Relaxed structures: ScAlO3

The amount of Lu in ScAlO3 was varied, by putting it in place of one Sc atom in cells of 40 and 20 atoms. In each cell the atoms and the lattice relaxed.

ScAlO3 (Pnma), relaxed in r2SCAN+SOC:
{"group": "Pnma", "cell": {"a": 5.223, "b": 7.211, "c": 4.928}, "sites": [["Al", "4a", 0, 0, 0], ["O", "4c", 0.0445, 0.75, 0.1208], ["O", "8d", 0.1947, 0.5617, 0.6915], ["Sc", "4c", 0.0695, 0.25, 0.4783]]}

Lu substituting for Sc in ScAlO3 (Pnma), 12.5% Lu, relaxed in HSE06:
40
Lattice="-5.235 0 -4.9517 5.226 0 -4.9422 0 -7.22 0" pbc="T T T"
O 0.234 -1.805 -9.293
O -1.071 -6.812 -8.415
O -1.071 -4.018 -8.415
Lu 0.341 -5.415 -7.512
Sc -0.379 -1.805 -7.314
O -2.847 -5.415 -6.83
O 2.44 -5.415 -6.811
O 1.009 -3.173 -6.472
O 1.009 -0.437 -6.472
O -1.594 -3.161 -5.909
O 3.632 -3.144 -5.904
O 3.632 -0.466 -5.904
O -1.594 -0.449 -5.909
O -0.256 -5.415 -5.451
Sc -2.981 -1.805 -5.051
Sc 2.255 -1.805 -5.048
Al -0.008 -3.601 -4.927
Al -0.008 -0.009 -4.927
Sc -2.265 -5.415 -4.844
Sc 2.974 -5.415 -4.831
O 0.237 -1.805 -4.35
O -3.616 -6.796 -4.015
O 1.585 -6.773 -3.993
O 1.585 -4.057 -3.993
O -3.616 -4.034 -4.015
O -1.014 -6.793 -3.406
O -1.014 -4.037 -3.406
O -2.379 -1.805 -3.078
O 2.834 -1.805 -3.067
Sc 0.355 -5.415 -2.586
Al -2.599 -3.601 -2.476
Al 2.599 -3.599 -2.478
Al -2.599 -0.009 -2.476
Al 2.599 -0.011 -2.478
Sc -0.367 -1.805 -2.37
O 1.017 -3.158 -1.524
O 1.017 -0.452 -1.524
O -0.224 -5.415 -0.587
Al -0.005 -3.596 -0.014
Al -0.005 -0.014 -0.014

Lu substituting for Sc in ScAlO3 (Pnma), 12.5% Lu, relaxed in PBEsol:
40
Lattice="-5.2409 0 -4.9444 5.2331 0 -4.9362 0 -7.2205 0" pbc="T T T"
O 0.237 -1.805 -9.273
O -1.066 -6.807 -8.396
O -1.066 -4.023 -8.396
Lu 0.349 -5.415 -7.507
Sc -0.383 -1.805 -7.302
O -2.853 -5.415 -6.812
O 2.439 -5.415 -6.795
O 1.008 -3.169 -6.469
O 1.008 -0.441 -6.469
O -1.599 -3.157 -5.895
O 3.634 -3.141 -5.89
O -1.599 -0.453 -5.895
O 3.634 -0.469 -5.89
O -0.256 -5.415 -5.457
Sc -2.988 -1.805 -5.047
Sc 2.253 -1.805 -5.044
Al -0.008 -3.602 -4.922
Al -0.008 -0.008 -4.922
Sc -2.261 -5.415 -4.834
Sc 2.982 -5.415 -4.823
O 0.239 -1.805 -4.337
O -3.619 -6.792 -4.014
O 1.591 -6.769 -3.993
O 1.591 -4.061 -3.993
O -3.619 -4.039 -4.014
O -1.013 -6.788 -3.397
O -1.013 -4.043 -3.397
O -2.38 -1.805 -3.081
O 2.841 -1.805 -3.071
Sc 0.361 -5.415 -2.584
Al -2.603 -3.601 -2.472
Al 2.603 -3.601 -2.474
Al -2.603 -0.009 -2.472
Al 2.603 -0.01 -2.474
Sc -0.371 -1.805 -2.364
O 1.015 -3.155 -1.527
O 1.015 -0.456 -1.527
O -0.226 -5.415 -0.593
Al -0.004 -3.597 -0.014
Al -0.004 -0.013 -0.014

Lu substituting for Sc in ScAlO3 (Pnma), 12.5% Lu, relaxed in r2SCAN:
40
Lattice="-5.244 0 -4.9553 5.2352 0 -4.946 0 -7.2227 0" pbc="T T T"
O 0.229 -1.806 -9.304
O -1.068 -6.817 -8.416
O -1.068 -4.017 -8.416
Lu 0.343 -5.417 -7.519
Sc -0.379 -1.806 -7.321
O -2.848 -5.417 -6.838
O 2.444 -5.417 -6.82
O 1.011 -3.177 -6.478
O 1.011 -0.434 -6.478
O -1.598 -3.167 -5.911
O 3.638 -3.15 -5.906
O 3.638 -0.461 -5.906
O -1.598 -0.445 -5.911
O -0.25 -5.417 -5.459
Sc -2.986 -1.806 -5.053
Sc 2.257 -1.806 -5.051
Al -0.008 -3.603 -4.932
Al -0.008 -0.008 -4.932
Sc -2.267 -5.417 -4.849
Sc 2.979 -5.417 -4.837
O 0.232 -1.806 -4.356
O -3.624 -6.8 -4.018
O 1.589 -6.779 -3.998
O 1.589 -4.055 -3.998
O -3.624 -4.034 -4.018
O -1.016 -6.798 -3.408
O -1.016 -4.037 -3.408
O -2.388 -1.806 -3.077
O 2.835 -1.806 -3.066
Sc 0.357 -5.417 -2.586
Al -2.604 -3.603 -2.478
Al 2.605 -3.602 -2.479
Al -2.604 -0.008 -2.478
Al 2.605 -0.01 -2.479
Sc -0.367 -1.806 -2.373
O 1.018 -3.164 -1.527
O 1.018 -0.447 -1.527
O -0.221 -5.417 -0.584
Al -0.005 -3.598 -0.014
Al -0.005 -0.013 -0.014

Lu substituting for Sc in ScAlO3 (Pnma), 12.5% Lu, relaxed in r2SCAN+SOC:
40
Lattice="-5.2437 0 -4.955 5.2351 0 -4.9458 0 -7.2228 0" pbc="T T T"
O 0.229 -1.806 -9.304
O -1.068 -6.816 -8.415
O -1.068 -4.018 -8.415
Lu 0.343 -5.417 -7.519
Sc -0.379 -1.806 -7.321
O -2.848 -5.417 -6.838
O 2.443 -5.417 -6.82
O 1.011 -3.177 -6.477
O 1.011 -0.435 -6.477
O -1.598 -3.167 -5.91
O 3.638 -3.15 -5.905
O 3.638 -0.461 -5.905
O -1.598 -0.445 -5.91
O -0.25 -5.417 -5.46
Sc -2.986 -1.806 -5.053
Sc 2.257 -1.806 -5.051
Al -0.008 -3.604 -4.932
Al -0.008 -0.008 -4.932
Sc -2.267 -5.417 -4.849
Sc 2.979 -5.417 -4.837
O 0.232 -1.806 -4.356
O -3.624 -6.8 -4.018
O 1.589 -6.779 -3.998
O 1.589 -4.055 -3.998
O -3.624 -4.034 -4.018
O -1.016 -6.797 -3.408
O -1.016 -4.037 -3.408
O -2.388 -1.806 -3.077
O 2.835 -1.806 -3.066
Sc 0.357 -5.417 -2.586
Al -2.605 -3.603 -2.478
Al 2.605 -3.602 -2.479
Al -2.605 -0.008 -2.478
Al 2.605 -0.01 -2.479
Sc -0.367 -1.806 -2.373
O 1.018 -3.164 -1.527
O 1.018 -0.448 -1.527
O -0.221 -5.417 -0.585
Al -0.005 -3.599 -0.013
Al -0.005 -0.013 -0.013

Lu substituting for Sc in ScAlO3 (Pnma), 25% Lu, relaxed in HSE06:
20
Lattice="0.0084 0 4.968 5.2463 0 0.009 0 7.2352 0" pbc="T T T"
Al 5.239 3.64 0.014
Al 5.239 7.213 0.014
Sc 2.981 1.809 0.117
O 0.248 5.426 0.597
O 1.617 0.423 0.943
O 1.617 3.195 0.943
O 4.191 0.384 1.51
O 4.191 3.234 1.51
O 2.847 5.426 1.891
Lu 0.346 1.809 2.39
Al 2.631 3.637 2.482
Al 2.631 7.215 2.482
Sc 4.875 5.426 2.594
O 2.471 1.809 3.089
O 1.021 4.057 3.435
O 1.021 6.796 3.435
O 3.662 4.084 4
O 3.662 6.769 4
O 5.017 1.809 4.485
Sc 2.278 5.426 4.877

Lu substituting for Sc in ScAlO3 (Pnma), 25% Lu, relaxed in PBEsol:
20
Lattice="0.0073 0 4.9599 5.2518 0 0.0077 0 7.2353 0" pbc="T T T"
Al 5.245 3.639 0.012
Al 5.245 7.214 0.012
Sc 2.989 1.809 0.118
O 0.249 5.426 0.605
O 1.62 0.428 0.938
O 1.62 3.19 0.938
O 4.2 0.392 1.514
O 4.2 3.226 1.514
O 2.853 5.426 1.879
Lu 0.353 1.809 2.381
Al 2.633 3.636 2.478
Al 2.633 7.217 2.478
Sc 4.875 5.426 2.591
O 2.467 1.809 3.091
O 1.019 4.061 3.424
O 1.019 6.792 3.424
O 3.662 4.087 3.999
O 3.662 6.766 3.999
O 5.021 1.809 4.464
Sc 2.273 5.426 4.865

Lu substituting for Sc in ScAlO3 (Pnma), 25% Lu, relaxed in r2SCAN:
20
Lattice="0.0082 0 4.9703 5.2538 0 0.0087 0 7.2378 0" pbc="T T T"
Al 5.247 3.64 0.013
Al 5.247 7.217 0.013
Sc 2.986 1.809 0.114
O 0.242 5.428 0.594
O 1.618 0.422 0.944
O 1.618 3.197 0.944
O 4.2 0.385 1.515
O 4.2 3.234 1.515
O 2.847 5.428 1.895
Lu 0.349 1.809 2.39
Al 2.635 3.638 2.483
Al 2.635 7.219 2.483
Sc 4.882 5.428 2.593
O 2.473 1.809 3.087
O 1.023 4.055 3.436
O 1.023 6.802 3.436
O 3.666 4.08 4.005
O 3.666 6.777 4.005
O 5.029 1.809 4.483
Sc 2.279 5.428 4.879

Lu substituting for Sc in ScAlO3 (Pnma), 25% Lu, relaxed in r2SCAN+SOC:
20
Lattice="0.0081 0 4.9699 5.2535 0 0.0086 0 7.2377 0" pbc="T T T"
Al 5.247 3.64 0.013
Al 5.247 7.217 0.013
Sc 2.986 1.809 0.114
O 0.242 5.428 0.595
O 1.618 0.422 0.944
O 1.618 3.197 0.944
O 4.2 0.385 1.515
O 4.2 3.233 1.515
O 2.847 5.428 1.895
Lu 0.349 1.809 2.39
Al 2.634 3.637 2.483
Al 2.634 7.219 2.483
Sc 4.882 5.428 2.593
O 2.472 1.809 3.086
O 1.023 4.055 3.436
O 1.023 6.801 3.436
O 3.666 4.079 4.005
O 3.666 6.777 4.005
O 5.029 1.809 4.481
Sc 2.278 5.428 4.879
